Zr2Ru3GeSi3 (Amm2)

Zr2Ru3GeSi3 was modelled from Zr2Ru3PdSi3 (Amm2; itself made from ZrRuSi by substitution) by replacing Pd by Ge.

r2SCAN: meta-GGA DFT (our DFT code), gave the structure
HSE06: hybrid DFT (our DFT code), at the r2SCAN geometry
PBEsol: plane-wave DFT (our DFT code), relaxed for itself
MACE-MPA-0: machine-learned potential, relaxed for itself

Computing times, on virtual CPUs of a shared Intel Xeon server
Method | k-points | One run
r2SCAN (our DFT code) | 8×6×6 | 4.8 min on 1 CPU
r2SCAN (VASP) | 8×6×6 | not given
PBEsol (our DFT code) | 8×6×6 | 2.9 min on 1 CPU
HSE06 (our DFT code) | 8×6×6 | 4.1 min on 6 CPUs
HSE12 (our DFT code) | 8×6×6 | 4.6 min on 6 CPUs
MACE-MPA-0 | n/a | under 1 s on 1 CPU
PBEsol+DMFT (w2dynamics) | 10×6×6 | not given
One run is the wall time to compute the 9-atom cell from scratch, at fixed geometry with those k-points, plus any analysis of its bands, orbitals and charges, which differs between methods. DMFT's k-points and times are for primitive cells, which can have fewer atoms, and one run covers its bands and all the iterations of its loop.

A machine-learned potential finds that this structure, once disturbed, distorts and gains at least 31 meV per atom. HSE06 tends to make a metal's bands too wide and its moments too large, so a GGA is often nearer to measurement. The density of states is a broadened average over interpolated bands, and can be 20% or more from the value at the Fermi level itself.

The crystal is orthorhombic (Amm2). Its primitive cell in extended XYZ format, in Å:
9
Lattice="3.5434 0 0 0 5.9538 3.2988 0 -5.9538 3.2988" pbc="T T T"
Si 1.772 0 0.01
Si 0 -1.946 3.319
Si 0 1.946 3.319
Zr 1.772 -3.521 4.61
Zr 1.772 3.521 4.61
Ru 0 1.46 5.786
Ru 0 -1.46 5.786
Ru 0 0 1.697
Ge 1.772 0 3.853

Property | Method and value
Formation energy (eV/atom) | r2SCAN gives −0.578, PBEsol gives −0.620, MACE-MPA-0 gives −0.626
Volume per atom (Å³) | r2SCAN gives 15.47, PBEsol gives 15.23, MACE-MPA-0 gives 15.70
Bulk modulus (GPa) | PBEsol gives 184, MACE-MPA-0 gives 182
Density of states at E_F (states/eV per atom) | r2SCAN gives 0.42, HSE06 gives 0.32, PBEsol gives 0.46
Shear modulus (GPa) | PBEsol gives 63, MACE-MPA-0 gives 60
Debye temperature from elasticity (K) | PBEsol gives 383, MACE-MPA-0 gives 377

It has no band gap in r2SCAN. It has none in HSE06 or HSE12 either. Dynamical mean-field theory (PBEsol+DMFT in w2dynamics; U = 4.7 eV and J = 0.62 eV on Ru d) describes the paramagnet at 600 K. Such results depend on U and J. The paramagnet is a Fermi liquid. It has a mass enhancement of 1.1 and no large unscreened d moment.

At 0 K, PBEsol finds no imaginary vibration at the zone centre, though MACE-MPA-0 finds it unstable, with imaginary vibration in a supercell of 72 atoms (down to 103i cm⁻¹).